MoTa2VO8 (Cm)

This crystal was built from MoV3O8 (Cm; itself made from VO2 by substitution) by replacing 66.7% of the V by Ta in an ordered pattern.

Structure relaxed by PBE in a DFT program. Relaxed separately: the machine-learned potential SevenNet-0 and r2SCAN.

Computing times, on virtual CPUs of a shared Intel Xeon (Granite Rapids) server
Method | k-points | One run
PBE | 9×9×5 | 2 min on 8 CPUs
r2SCAN | 9×9×5 | 98 s on 8 CPUs
HSE06 | 5×5×3 | 5.4 min on 6 CPUs
SevenNet-0 | n/a | under 1 s on 1 CPU
One run is the wall time to compute the 12-atom cell from scratch, at fixed geometry with those k-points, plus any analysis of its bands, orbitals and charges, which differs between methods.

The density of states is a broadened average over interpolated bands, and can be 20% or more from the value at the Fermi level itself. Bulk MoTa2VO8 was computed with parallel spins. At its relaxed geometry under PBE, the lower of two antiparallel starts ends within 15 meV per magnetic atom, so the true order is left open.

Property | Method and value
Band gap (eV) | PBE gives 0.00, r2SCAN gives 0.21
Formation energy (eV/atom) | PBE gives −2.350
Spin moment per atom (μB) | PBE gives 0.25, r2SCAN gives 0.25
Volume per atom (Å³) | PBE gives 13.23, SevenNet-0 gives 13.91, r2SCAN gives 13.05
Bulk modulus (GPa) | SevenNet-0 gives 138
Density of states within 0.4 eV of E_F (states/eV per atom) | PBE gives 0.30

It has no band gap in PBE, and the states at the Fermi level are mainly Ta d and Mo d.

At 0 K, SevenNet-0 finds no imaginary vibration at the zone centre.

data_MoTa2VO8
_symmetry_space_group_name_H-M 'Cm'
_symmetry_Int_Tables_number 8
_cell_length_a 12.266
_cell_length_b 4.011
_cell_length_c 6.729
_cell_angle_alpha 90
_cell_angle_beta 106.51
_cell_angle_gamma 90
loop_
_atom_site_label
_atom_site_fract_x
_atom_site_fract_y
_atom_site_fract_z
O1 0.6407 0 0.0009
O2 0.3569 0 0.0054
O3 0.7652 0 0.6343
O4 0.2301 0 0.3371
O5 0.5667 0 0.3748
O6 0.4417 0 0.6287
O7 0.8691 0 0.3064
O8 0.1201 0 0.6984
Ta1 0.708 0 0.2861
Ta2 0.6057 0 0.6966
V1 0.3974 0 0.2992
Mo1 0.2983 0 0.7321